Relaxed structures: HfAuAl

In HfAuAl, every Au atom was replaced by Cu or Pd. Each began in the structure of HfAuAl, and the atoms and the lattice relaxed within its symmetry.

HfPdAl (F-43m), held on the lattice of HfAuAl, relaxed in PBEsol (Quantum ESPRESSO):
{"group": "F-43m", "cell": {"a": 6.212}, "sites": [["Al", "4c", 0.25, 0.25, 0.25], ["Hf", "4d", 0.25, 0.25, 0.75], ["Pd", "4b", 0, 0, 0.5]]}
